Magnetic moments of Ni2In2O5 (Cmc21)

The starting structure is that of Zn2InGaO5 (P63/mmc), with Zn replaced by Ni, and Ga replaced by In.

Method
VASP relaxed the atoms and the lattice in PBE+U, with PBE PAW potentials (O, Ni_pv, In_d), a 520 eV cutoff, Gaussian smearing of 0.05 eV, U = 6.2 eV on Ni d and 8×8×1 k-points along the computed cell's own vectors. r2SCAN was run once at that geometry, with no U, from the same starting spins. The spins are collinear and spin–orbit coupling is left out, so no moment has an orbital part. An atom's moment is the part within a sphere round it, so the atoms' moments needn't add up to the cell's. In a test, such moments on V to Ni lay typically 0.2 to 0.4 μB from measured ordered moments. In a test, a search of spin orders like the one below ended with antiparallel spins for three in four known antiferromagnets, and with parallel ones for seven in eight ferromagnets.

Computing times, on virtual CPUs of a shared Intel Xeon server
Method | k-points | Work | Runs | Total CPU time
PBE+U (VASP) | 8×8×1 | 1 cell of 18 atoms, relaxed | 13 | 23 h
r2SCAN (VASP) | 8×8×1 | 1 cell of 18 atoms, fixed geometry | 1 | 2.9 h
A total includes any relaxation, mostly from another method's geometry, and further runs for band edges, spin states, other properties or references, whose cells and meshes can differ.

To within 0.02 Å, the relaxed crystal has the higher symmetry Cmcm. In a test of crystals so near a higher symmetry, about one in twenty had stopped over 1 meV per atom short of its minimum. The PBE+U formation energy is against the pure elements, each relaxed by the same method but with no U on Ni. It includes the fitted corrections of Wang et al. (2021) that the Materials Project uses: −0.687 eV for each O and −2.541 eV for each Ni. In a test on known compounds, such values lay typically 0.05 eV per atom from measured enthalpies, and over 0.18 in one case of ten. It doesn't show whether the crystal is stable against other compounds.

Structure
The crystal is orthorhombic, Cmc21 (No. 36), with a = 3.616 Å, b = 5.910 Å, c = 22.278 Å. These and the sites are of the conventional cell, and the computed one has 18 atoms.

Element | Site | Position | Spin moment in PBE+U (μB) | Spin moment in r2SCAN (μB)
O | 4a | 0, 0.1675, 0.9549 | 0.04 | 0.09
O | 4a | 0, 0.4848, 0.3478 | 0.06 | 0.22
O | 4a | 0, 0.1670, 0.7507 | 0.03 | 0.03
O | 4a | 0, 0.4849, 0.1531 | 0.06 | 0.22
O | 4a | 0, 0.1676, 0.5458 | 0.04 | 0.09
Ni | 4a | 0, 0.1702, 0.8671 | 1.81 | 1.63
Ni | 4a | 0, 0.1701, 0.6334 | 1.81 | 1.63
In | 4a | 0, 0.4888, 0.2504 | 0.00 | 0.00
In | 4a | 0, 0.5000, 0.0003 | 0.00 | 0.00

Results
Property | Method and value
Net spin moment of the 18-atom cell | PBE+U gives 8.00 μB, r2SCAN gives 8.04 μB
Formation energy | PBE+U gives −1.495 eV/atom
Volume | PBE+U gives 13.23 Å³ per atom

In PBE+U the state given has parallel spins, and a gap at the computed k-points. Its spins started with sizes of 3 μB on Ni. The crystal was first relaxed from a start with parallel spins, and two other patterns of signs were then tried at that geometry. The first state was taken further. The nearest other had antiparallel spins that cancel, and lay within 1 meV per atom of Ni of it, above or below. So small a difference leaves the true order open. While the symmetry was kept, the lowest of these states had partly filled d levels and no gap. So it was relaxed again with no symmetry, which lets the d orbitals fill otherwise. That lowered it by 209 meV per atom, and gave the structure and values here. The orders weren't compared again. Any distortions of under 0.02 Å were then averaged out. The crystal started in the space group P63/mmc and ended in Cmc21. That change may belong to this one state at 0 K, and need not be seen in a sample.